Relaxed structures: Ba3Sb2O8

Biaxial strain was applied to Ba3Sb2O8 in the (0001) plane. Positive strain is tensile. The atoms and the rest of the lattice relaxed, so that the only stress is the imposed one.

Ba3Sb2O8 (R-3m), relaxed in HSE06 (our DFT code):
{"group": "R-3m", "cell": {"a": 6.107, "c": 21.295}, "sites": [["Ba", "3a", 0, 0, 0], ["Ba", "6c", 0, 0, 0.1998], ["O", "6c", 0, 0, 0.3181], ["O", "18h", 0.0012, 0.5006, 0.7678], ["Sb", "6c", 0, 0, 0.4055]]}

Ba3Sb2O8 (R-3m), relaxed in LDA (VASP):
{"group": "R-3m", "cell": {"a": 5.948, "c": 21.168}, "sites": [["Ba", "3a", 0, 0, 0], ["Ba", "6c", 0, 0, 0.1999], ["O", "6c", 0, 0, 0.317], ["O", "18h", 0.0119, 0.5059, 0.769], ["Sb", "6c", 0, 0, 0.4059]]}

Ba3Sb2O8 (R-3m), relaxed in r2SCAN+rVV10 (our DFT code):
{"group": "R-3m", "cell": {"a": 6.018, "c": 21.436}, "sites": [["Ba", "3a", 0, 0, 0], ["Ba", "6c", 0, 0, 0.2005], ["O", "6c", 0, 0, 0.3186], ["O", "18h", 0.0062, 0.5031, 0.7686], ["Sb", "6c", 0, 0, 0.4059]]}

Ba3Sb2O8 (R-3m), relaxed in PBEsol+D3 (SIESTA):
{"group": "R-3m", "cell": {"a": 5.953, "c": 21.523}, "sites": [["Ba", "3a", 0, 0, 0], ["Ba", "6c", 0, 0, 0.2019], ["O", "6c", 0, 0, 0.3178], ["O", "18h", 0.0161, 0.5081, 0.7695], ["Sb", "6c", 0, 0, 0.4063]]}

Ba3Sb2O8 (R-3m), -2.4% biaxial strain in the (0001) plane, relaxed in HSE06 (our DFT code):
{"group": "R-3m", "cell": {"a": 5.96, "c": 21.633}, "sites": [["Ba", "3a", 0, 0, 0], ["Ba", "6c", 0, 0, 0.2009], ["O", "6c", 0, 0, 0.3189], ["O", "18h", 0.0063, 0.5032, 0.7681], ["Sb", "6c", 0, 0, 0.4051]]}

Ba3Sb2O8 (R-3m), -2.4% biaxial strain in the (0001) plane, relaxed in PBEsol (our DFT code):
{"group": "R-3m", "cell": {"a": 5.885, "c": 21.632}, "sites": [["Ba", "3a", 0, 0, 0], ["Ba", "6c", 0, 0, 0.2013], ["O", "6c", 0, 0, 0.3182], ["O", "18h", 0.0131, 0.5065, 0.7688], ["Sb", "6c", 0, 0, 0.4053]]}

Ba3Sb2O8 (R-3m), -2.4% biaxial strain in the (0001) plane, relaxed in r2SCAN (our DFT code):
{"group": "R-3m", "cell": {"a": 5.924, "c": 21.798}, "sites": [["Ba", "3a", 0, 0, 0], ["Ba", "6c", 0, 0, 0.2013], ["O", "6c", 0, 0, 0.3192], ["O", "18h", 0.0091, 0.5046, 0.7685], ["Sb", "6c", 0, 0, 0.4052]]}

Ba3Sb2O8 (R-3m), -2.4% biaxial strain in the (0001) plane, relaxed in LDA (VASP):
{"group": "R-3m", "cell": {"a": 5.806, "c": 21.516}, "sites": [["Ba", "3a", 0, 0, 0], ["Ba", "6c", 0, 0, 0.2009], ["O", "6c", 0, 0, 0.3174], ["O", "18h", 0.0168, 0.5084, 0.769], ["Sb", "6c", 0, 0, 0.4051]]}

Ba3Sb2O8 (R-3m), -2.4% biaxial strain in the (0001) plane, relaxed in r2SCAN+rVV10 (our DFT code):
{"group": "R-3m", "cell": {"a": 5.874, "c": 21.779}, "sites": [["Ba", "3a", 0, 0, 0], ["Ba", "6c", 0, 0, 0.2014], ["O", "6c", 0, 0, 0.3191], ["O", "18h", 0.0111, 0.5055, 0.7687], ["Sb", "6c", 0, 0, 0.4052]]}

Ba3Sb2O8 (R-3m), -2.4% biaxial strain in the (0001) plane, relaxed in PBEsol+D3 (SIESTA):
{"group": "R-3m", "cell": {"a": 5.811, "c": 21.875}, "sites": [["Ba", "3a", 0, 0, 0], ["Ba", "6c", 0, 0, 0.2027], ["O", "6c", 0, 0, 0.3181], ["O", "18h", 0.0209, 0.5104, 0.7694], ["Sb", "6c", 0, 0, 0.4054]]}

Ba3Sb2O8 (R-3m), -1.2% biaxial strain in the (0001) plane, relaxed in HSE06 (our DFT code):
{"group": "R-3m", "cell": {"a": 6.033, "c": 21.462}, "sites": [["Ba", "3a", 0, 0, 0], ["Ba", "6c", 0, 0, 0.2004], ["O", "6c", 0, 0, 0.3186], ["O", "18h", 0.0038, 0.5019, 0.768], ["Sb", "6c", 0, 0, 0.4053]]}

Ba3Sb2O8 (R-3m), -1.2% biaxial strain in the (0001) plane, relaxed in PBEsol (our DFT code):
{"group": "R-3m", "cell": {"a": 5.957, "c": 21.458}, "sites": [["Ba", "3a", 0, 0, 0], ["Ba", "6c", 0, 0, 0.2009], ["O", "6c", 0, 0, 0.318], ["O", "18h", 0.0106, 0.5053, 0.7687], ["Sb", "6c", 0, 0, 0.4057]]}

Ba3Sb2O8 (R-3m), -1.2% biaxial strain in the (0001) plane, relaxed in r2SCAN (our DFT code):
{"group": "R-3m", "cell": {"a": 5.996, "c": 21.622}, "sites": [["Ba", "3a", 0, 0, 0], ["Ba", "6c", 0, 0, 0.2009], ["O", "6c", 0, 0, 0.3189], ["O", "18h", 0.0067, 0.5033, 0.7684], ["Sb", "6c", 0, 0, 0.4056]]}

Ba3Sb2O8 (R-3m), -1.2% biaxial strain in the (0001) plane, relaxed in LDA (VASP):
{"group": "R-3m", "cell": {"a": 5.877, "c": 21.334}, "sites": [["Ba", "3a", 0, 0, 0], ["Ba", "6c", 0, 0, 0.2004], ["O", "6c", 0, 0, 0.3173], ["O", "18h", 0.0143, 0.5072, 0.7691], ["Sb", "6c", 0, 0, 0.4056]]}

Ba3Sb2O8 (R-3m), -1.2% biaxial strain in the (0001) plane, relaxed in r2SCAN+rVV10 (our DFT code):
{"group": "R-3m", "cell": {"a": 5.946, "c": 21.604}, "sites": [["Ba", "3a", 0, 0, 0], ["Ba", "6c", 0, 0, 0.201], ["O", "6c", 0, 0, 0.3189], ["O", "18h", 0.0087, 0.5043, 0.7687], ["Sb", "6c", 0, 0, 0.4056]]}

Ba3Sb2O8 (R-3m), -1.2% biaxial strain in the (0001) plane, relaxed in PBEsol+D3 (SIESTA):
{"group": "R-3m", "cell": {"a": 5.882, "c": 21.694}, "sites": [["Ba", "3a", 0, 0, 0], ["Ba", "6c", 0, 0, 0.2023], ["O", "6c", 0, 0, 0.318], ["O", "18h", 0.0185, 0.5093, 0.7695], ["Sb", "6c", 0, 0, 0.4059]]}

Ba3Sb2O8 (R-3m), +1.2% biaxial strain in the (0001) plane, relaxed in HSE06 (our DFT code):
{"group": "R-3m", "cell": {"a": 6.18, "c": 21.135}, "sites": [["Ba", "3a", 0, 0, 0], ["Ba", "6c", 0, 0, 0.1991], ["O", "6c", 0, 0, 0.3176], ["O", "18h", 0.0014, 0.5007, 0.2324], ["Sb", "6c", 0, 0, 0.4056]]}

Ba3Sb2O8 (R-3m), +1.2% biaxial strain in the (0001) plane, relaxed in PBEsol (our DFT code):
{"group": "R-3m", "cell": {"a": 6.102, "c": 21.12}, "sites": [["Ba", "3a", 0, 0, 0], ["Ba", "6c", 0, 0, 0.1996], ["O", "6c", 0, 0, 0.3172], ["O", "18h", 0.0055, 0.5028, 0.7685], ["Sb", "6c", 0, 0, 0.4062]]}

Ba3Sb2O8 (R-3m), +1.2% biaxial strain in the (0001) plane, relaxed in r2SCAN (our DFT code):
{"group": "R-3m", "cell": {"a": 6.142, "c": 21.29}, "sites": [["Ba", "3a", 0, 0, 0], ["Ba", "6c", 0, 0, 0.1998], ["O", "6c", 0, 0, 0.3182], ["O", "18h", 0.0016, 0.5008, 0.7682], ["Sb", "6c", 0, 0, 0.4061]]}

Ba3Sb2O8 (R-3m), +1.2% biaxial strain in the (0001) plane, relaxed in LDA (VASP):
{"group": "R-3m", "cell": {"a": 6.02, "c": 20.999}, "sites": [["Ba", "3a", 0, 0, 0], ["Ba", "6c", 0, 0, 0.1993], ["O", "6c", 0, 0, 0.3166], ["O", "18h", 0.0093, 0.5046, 0.7689], ["Sb", "6c", 0, 0, 0.4061]]}

Ba3Sb2O8 (R-3m), +1.2% biaxial strain in the (0001) plane, relaxed in r2SCAN+rVV10 (our DFT code):
{"group": "R-3m", "cell": {"a": 6.091, "c": 21.272}, "sites": [["Ba", "3a", 0, 0, 0], ["Ba", "6c", 0, 0, 0.2], ["O", "6c", 0, 0, 0.3182], ["O", "18h", 0.0037, 0.5019, 0.7685], ["Sb", "6c", 0, 0, 0.4062]]}

Ba3Sb2O8 (R-3m), +1.2% biaxial strain in the (0001) plane, relaxed in PBEsol+D3 (SIESTA):
{"group": "R-3m", "cell": {"a": 6.025, "c": 21.352}, "sites": [["Ba", "3a", 0, 0, 0], ["Ba", "6c", 0, 0, 0.2013], ["O", "6c", 0, 0, 0.3176], ["O", "18h", 0.0136, 0.5068, 0.7695], ["Sb", "6c", 0, 0, 0.4067]]}

Ba3Sb2O8 (R-3m), +2.4% biaxial strain in the (0001) plane, relaxed in HSE06 (our DFT code):
{"group": "R-3m", "cell": {"a": 6.253, "c": 20.98}, "sites": [["Ba", "3a", 0, 0, 0], ["Ba", "6c", 0, 0, 0.1984], ["O", "6c", 0, 0, 0.317], ["O", "18h", 0.004, 0.502, 0.2326], ["Sb", "6c", 0, 0, 0.4056]]}

Ba3Sb2O8 (R-3m), +2.4% biaxial strain in the (0001) plane, relaxed in PBEsol (our DFT code):
{"group": "R-3m", "cell": {"a": 6.174, "c": 20.959}, "sites": [["Ba", "3a", 0, 0, 0], ["Ba", "6c", 0, 0, 0.1988], ["O", "6c", 0, 0, 0.3167], ["O", "18h", 0.003, 0.5015, 0.7683], ["Sb", "6c", 0, 0, 0.4063]]}

Ba3Sb2O8 (R-3m), +2.4% biaxial strain in the (0001) plane, relaxed in r2SCAN (our DFT code):
{"group": "R-3m", "cell": {"a": 6.215, "c": 21.131}, "sites": [["Ba", "3a", 0, 0, 0], ["Ba", "6c", 0, 0, 0.1991], ["O", "6c", 0, 0, 0.3177], ["O", "18h", 0.0009, 0.5005, 0.232], ["Sb", "6c", 0, 0, 0.4062]]}

Ba3Sb2O8 (R-3m), +2.4% biaxial strain in the (0001) plane, relaxed in LDA (VASP):
{"group": "R-3m", "cell": {"a": 6.091, "c": 20.836}, "sites": [["Ba", "3a", 0, 0, 0], ["Ba", "6c", 0, 0, 0.1985], ["O", "6c", 0, 0, 0.3162], ["O", "18h", 0.0067, 0.5033, 0.7687], ["Sb", "6c", 0, 0, 0.4063]]}

Ba3Sb2O8 (R-3m), +2.4% biaxial strain in the (0001) plane, relaxed in r2SCAN+rVV10 (our DFT code):
{"group": "R-3m", "cell": {"a": 6.163, "c": 21.113}, "sites": [["Ba", "3a", 0, 0, 0], ["Ba", "6c", 0, 0, 0.1993], ["O", "6c", 0, 0, 0.3178], ["O", "18h", 0.0012, 0.5006, 0.7684], ["Sb", "6c", 0, 0, 0.4064]]}

Ba3Sb2O8 (R-3m), +2.4% biaxial strain in the (0001) plane, relaxed in PBEsol+D3 (SIESTA):
{"group": "R-3m", "cell": {"a": 6.096, "c": 21.184}, "sites": [["Ba", "3a", 0, 0, 0], ["Ba", "6c", 0, 0, 0.2006], ["O", "6c", 0, 0, 0.3172], ["O", "18h", 0.011, 0.5055, 0.7694], ["Sb", "6c", 0, 0, 0.407]]}

Ba3Sb2O8 (R-3m), +2.4% biaxial strain in the (0001) plane, other dimensions held, relaxed in HSE06 (our DFT code):
{"group": "R-3m", "cell": {"a": 6.253, "c": 21.295}, "sites": [["Ba", "3a", 0, 0, 0], ["Ba", "6c", 0, 0, 0.1994], ["O", "6c", 0, 0, 0.3178], ["O", "18h", 0.0042, 0.5021, 0.2329], ["Sb", "6c", 0, 0, 0.4053]]}

Ba3Sb2O8 (R-3m), +2.4% biaxial strain in the (0001) plane, other dimensions held, relaxed in PBEsol (our DFT code):
{"group": "R-3m", "cell": {"a": 6.174, "c": 21.285}, "sites": [["Ba", "3a", 0, 0, 0], ["Ba", "6c", 0, 0, 0.1996], ["O", "6c", 0, 0, 0.3174], ["O", "18h", 0.0028, 0.5014, 0.768], ["Sb", "6c", 0, 0, 0.4059]]}

Ba3Sb2O8 (R-3m), +2.4% biaxial strain in the (0001) plane, other dimensions held, relaxed in r2SCAN (our DFT code):
{"group": "R-3m", "cell": {"a": 6.215, "c": 21.454}, "sites": [["Ba", "3a", 0, 0, 0], ["Ba", "6c", 0, 0, 0.2], ["O", "6c", 0, 0, 0.3184], ["O", "18h", 0.0011, 0.5005, 0.2323], ["Sb", "6c", 0, 0, 0.4058]]}

Ba3Sb2O8 (R-3m), +2.4% biaxial strain in the (0001) plane, other dimensions held, relaxed in LDA (VASP):
{"group": "R-3m", "cell": {"a": 6.091, "c": 21.168}, "sites": [["Ba", "3a", 0, 0, 0], ["Ba", "6c", 0, 0, 0.1992], ["O", "6c", 0, 0, 0.3169], ["O", "18h", 0.0066, 0.5033, 0.7685], ["Sb", "6c", 0, 0, 0.4059]]}

Ba3Sb2O8 (R-3m), +2.4% biaxial strain in the (0001) plane, other dimensions held, relaxed in r2SCAN+rVV10 (our DFT code):
{"group": "R-3m", "cell": {"a": 6.163, "c": 21.435}, "sites": [["Ba", "3a", 0, 0, 0], ["Ba", "6c", 0, 0, 0.2], ["O", "6c", 0, 0, 0.3185], ["O", "18h", 0.0011, 0.5005, 0.7681], ["Sb", "6c", 0, 0, 0.406]]}

Ba3Sb2O8 (R-3m), +2.4% biaxial strain in the (0001) plane, other dimensions held, relaxed in PBEsol+D3 (SIESTA):
{"group": "R-3m", "cell": {"a": 6.096, "c": 21.523}, "sites": [["Ba", "3a", 0, 0, 0], ["Ba", "6c", 0, 0, 0.2012], ["O", "6c", 0, 0, 0.3177], ["O", "18h", 0.0109, 0.5055, 0.769], ["Sb", "6c", 0, 0, 0.4064]]}
